Tetragonal WMnAs from first principles

The starting structure is that of CrMnAs (P4/nmm), with Cr replaced by W.

How was it computed?
We optimised the atoms and lattice with plane-wave PBE in GPAW, keeping the symmetry. For comparison we relaxed it with the machine-learned potential MACE-MPA-0.

Computing times, on virtual CPUs of a shared server
Method | k-points | One run
PBE (GPAW) | 10×10×7 | 1.9 min on 2 CPUs
MACE-MPA-0 | n/a | under 1 s on 1 CPU
One run is the wall time to compute the 6-atom cell from scratch, at fixed geometry with those k-points, plus any analysis of its bands, orbitals and charges, which differs between methods.

The density of states is a broadened average over interpolated bands, and can be 20% or more from the value at the Fermi level itself. The properties listed below are for a state with no moment on Mn. The formation energy's elemental references include antiferromagnetic fcc Mn.

What does the calculation predict?
Property | PBE | MACE-MPA-0
Formation energy (eV/atom) | 0.160 | 0.067
Volume per atom (Å³) | 14.16 | 14.20
Bulk modulus (GPa) | 207 | n/a
Density of states at E_F (states/eV per atom) | 0.99 | n/a
Shear modulus (GPa) | 38 | n/a
Highest phonon at Γ (cm⁻¹) | 311 | 294

It has no band gap in PBE, and the states at the Fermi level are mainly Mn d and W d.

What is known of its stability?
At 0 K, PBE finds no imaginary vibration at the zone centre, though MACE-MPA-0 finds it unstable against strain. In PBE it is unstable against its elements.

Where are the atoms?
Tetragonal, P4/nmm (No. 129, origin choice 1), with a = 3.774 Å, c = 5.964 Å
Mn 2a (0, 0, 0)
As 2c (0, 1/2, 0.263)
W 2c (1/2, 0, 0.310)